Relaxed structures: Cd5S3Se2

Hydrostatic pressure was applied to Cd5S3Se2. The atoms and the lattice relaxed at each pressure.

Cd5S3Se2 (R3m), relaxed in vdW-DF2 (SIESTA):
{"group": "R3m", "cell": {"a": 4.342, "c": 53.286}, "sites": [["Cd", "3a", 0, 0, 0.1976], ["Cd", "3a", 0, 0, 0.4025], ["Cd", "3a", 0, 0, 0.6013], ["Cd", "3a", 0, 0, 0.8], ["Cd", "3a", 0, 0, 0.9988], ["S", "3a", 0, 0, 0.4514], ["S", "3a", 0, 0, 0.6502], ["S", "3a", 0, 0, 0.8491], ["Se", "3a", 0, 0, 0.0501], ["Se", "3a", 0, 0, 0.249]]}

Cd5S3Se2 (R3m), at 2 GPa, relaxed in PBEsol (VASP):
{"group": "R3m", "cell": {"a": 4.149, "c": 50.918}, "sites": [["Cd", "3a", 0, 0, 0.1977], ["Cd", "3a", 0, 0, 0.4024], ["Cd", "3a", 0, 0, 0.6013], ["Cd", "3a", 0, 0, 0.8], ["Cd", "3a", 0, 0, 0.9988], ["S", "3a", 0, 0, 0.4514], ["S", "3a", 0, 0, 0.6503], ["S", "3a", 0, 0, 0.8492], ["Se", "3a", 0, 0, 0.05], ["Se", "3a", 0, 0, 0.2489]]}

Cd5S3Se2 (R3m), at 2 GPa, relaxed in vdW-DF2 (SIESTA):
{"group": "R3m", "cell": {"a": 4.289, "c": 52.645}, "sites": [["Cd", "3a", 0, 0, 0.1976], ["Cd", "3a", 0, 0, 0.4025], ["Cd", "3a", 0, 0, 0.6013], ["Cd", "3a", 0, 0, 0.8], ["Cd", "3a", 0, 0, 0.9988], ["S", "3a", 0, 0, 0.4515], ["S", "3a", 0, 0, 0.6503], ["S", "3a", 0, 0, 0.8491], ["Se", "3a", 0, 0, 0.0501], ["Se", "3a", 0, 0, 0.2489]]}

Cd5S3Se2 (R3m), at 4 GPa, relaxed in PBEsol (VASP):
{"group": "R3m", "cell": {"a": 4.11, "c": 50.445}, "sites": [["Cd", "3a", 0, 0, 0.1977], ["Cd", "3a", 0, 0, 0.4024], ["Cd", "3a", 0, 0, 0.6013], ["Cd", "3a", 0, 0, 0.7999], ["Cd", "3a", 0, 0, 0.9988], ["S", "3a", 0, 0, 0.4515], ["S", "3a", 0, 0, 0.6503], ["S", "3a", 0, 0, 0.8492], ["Se", "3a", 0, 0, 0.05], ["Se", "3a", 0, 0, 0.2488]]}

Cd5S3Se2 (R3m), at 4 GPa, relaxed in vdW-DF2 (SIESTA):
{"group": "R3m", "cell": {"a": 4.241, "c": 52.155}, "sites": [["Cd", "3a", 0, 0, 0.0012], ["Cd", "3a", 0, 0, 0.2], ["Cd", "3a", 0, 0, 0.3986], ["Cd", "3a", 0, 0, 0.5975], ["Cd", "3a", 0, 0, 0.8024], ["S", "3a", 0, 0, 0.1509], ["S", "3a", 0, 0, 0.3497], ["S", "3a", 0, 0, 0.5485], ["Se", "3a", 0, 0, 0.7512], ["Se", "3a", 0, 0, 0.95]]}

Cd5S3Se2 (R3m), at 8 GPa, relaxed in PBEsol (VASP):
{"group": "R3m", "cell": {"a": 4.045, "c": 49.653}, "sites": [["Cd", "3a", 0, 0, 0.1975], ["Cd", "3a", 0, 0, 0.4026], ["Cd", "3a", 0, 0, 0.6014], ["Cd", "3a", 0, 0, 0.7999], ["Cd", "3a", 0, 0, 0.9987], ["S", "3a", 0, 0, 0.4516], ["S", "3a", 0, 0, 0.6504], ["S", "3a", 0, 0, 0.8492], ["Se", "3a", 0, 0, 0.0499], ["Se", "3a", 0, 0, 0.2487]]}

Cd5S3Se2 (R3m), at 8 GPa, relaxed in vdW-DF2 (SIESTA):
{"group": "R3m", "cell": {"a": 4.164, "c": 51.282}, "sites": [["Cd", "3a", 0, 0, 0.0012], ["Cd", "3a", 0, 0, 0.2], ["Cd", "3a", 0, 0, 0.3986], ["Cd", "3a", 0, 0, 0.5974], ["Cd", "3a", 0, 0, 0.8024], ["S", "3a", 0, 0, 0.1509], ["S", "3a", 0, 0, 0.3497], ["S", "3a", 0, 0, 0.5485], ["Se", "3a", 0, 0, 0.7513], ["Se", "3a", 0, 0, 0.9501]]}
